Relaxed structures: NaRhO2

In NaRhO2, every Na atom was replaced by Li or Ag. Each began in the structure of NaRhO2, and the atoms and the lattice relaxed within its symmetry.

NaRhO2 (R-3m), relaxed in r2SCAN (VASP):
{"group": "R-3m", "cell": {"a": 3.121, "c": 15.273}, "sites": [["Na", "3a", 0, 0, 0], ["O", "6c", 0, 0, 0.234], ["Rh", "3b", 0, 0, 0.5]]}

NaRhO2 (R-3m), relaxed in PBE (GPAW):
{"group": "R-3m", "cell": {"a": 3.172, "c": 15.516}, "sites": [["Na", "3a", 0, 0, 0], ["O", "6c", 0, 0, 0.2327], ["Rh", "3b", 0, 0, 0.5]]}

NaRhO2 (R-3m), relaxed in SCAN (VASP):
{"group": "R-3m", "cell": {"a": 3.114, "c": 15.252}, "sites": [["Na", "3a", 0, 0, 0], ["O", "6c", 0, 0, 0.2341], ["Rh", "3b", 0, 0, 0.5]]}

LiRhO2 (R-3m), relaxed in r2SCAN (VASP):
{"group": "R-3m", "cell": {"a": 3.042, "c": 14.053}, "sites": [["Li", "3a", 0, 0, 0], ["O", "6c", 0, 0, 0.2438], ["Rh", "3b", 0, 0, 0.5]]}

LiRhO2 (R-3m), relaxed in PBE (GPAW):
{"group": "R-3m", "cell": {"a": 3.095, "c": 14.233}, "sites": [["Li", "3a", 0, 0, 0], ["O", "6c", 0, 0, 0.2425], ["Rh", "3b", 0, 0, 0.5]]}

LiRhO2 (R-3m), relaxed in SCAN (VASP):
{"group": "R-3m", "cell": {"a": 3.033, "c": 14.045}, "sites": [["Li", "3a", 0, 0, 0], ["O", "6c", 0, 0, 0.244], ["Rh", "3b", 0, 0, 0.5]]}

AgRhO2 (R-3m), unstable to distortion according to a learned potential, relaxed in r2SCAN (VASP):
{"group": "R-3m", "cell": {"a": 3.05, "c": 17.727}, "sites": [["Ag", "3a", 0, 0, 0], ["O", "6c", 0, 0, 0.2267], ["Rh", "3b", 0, 0, 0.5]]}

AgRhO2 (R-3m), unstable to distortion according to a learned potential, relaxed in PBEsol (VASP):
{"group": "R-3m", "cell": {"a": 2.99, "c": 18.475}, "sites": [["Ag", "3a", 0, 0, 0], ["O", "6c", 0, 0, 0.224], ["Rh", "3b", 0, 0, 0.5]]}

AgRhO2 (R-3m), unstable to distortion according to a learned potential, relaxed in PBE (GPAW) (doubtful: it relaxed to a cell whose proportions differ from the given one's by over 8%):
{"group": "R-3m", "cell": {"a": 3.052, "c": 19.181}, "sites": [["Ag", "3a", 0, 0, 0], ["O", "6c", 0, 0, 0.222], ["Rh", "3b", 0, 0, 0.5]]}

AgRhO2 (R-3m), unstable to distortion according to a learned potential, relaxed in SCAN (VASP):
{"group": "R-3m", "cell": {"a": 3.033, "c": 17.823}, "sites": [["Ag", "3a", 0, 0, 0], ["O", "6c", 0, 0, 0.2267], ["Rh", "3b", 0, 0, 0.5]]}

AgRhO2 (R-3m), held on the lattice of NaRhO2, relaxed in r2SCAN (VASP):
{"group": "R-3m", "cell": {"a": 3.12, "c": 15.28}, "sites": [["Ag", "3a", 0, 0, 0], ["O", "6c", 0, 0, 0.2295], ["Rh", "3b", 0, 0, 0.5]]}

AgRhO2 (R-3m), held on the lattice of NaRhO2, relaxed in PBE (GPAW):
{"group": "R-3m", "cell": {"a": 3.172, "c": 15.516}, "sites": [["Ag", "3a", 0, 0, 0], ["O", "6c", 0, 0, 0.2284], ["Rh", "3b", 0, 0, 0.5]]}

AgRhO2 (R-3m), held on the lattice of NaRhO2, relaxed in SCAN (VASP):
{"group": "R-3m", "cell": {"a": 3.114, "c": 15.253}, "sites": [["Ag", "3a", 0, 0, 0], ["O", "6c", 0, 0, 0.2295], ["Rh", "3b", 0, 0, 0.5]]}
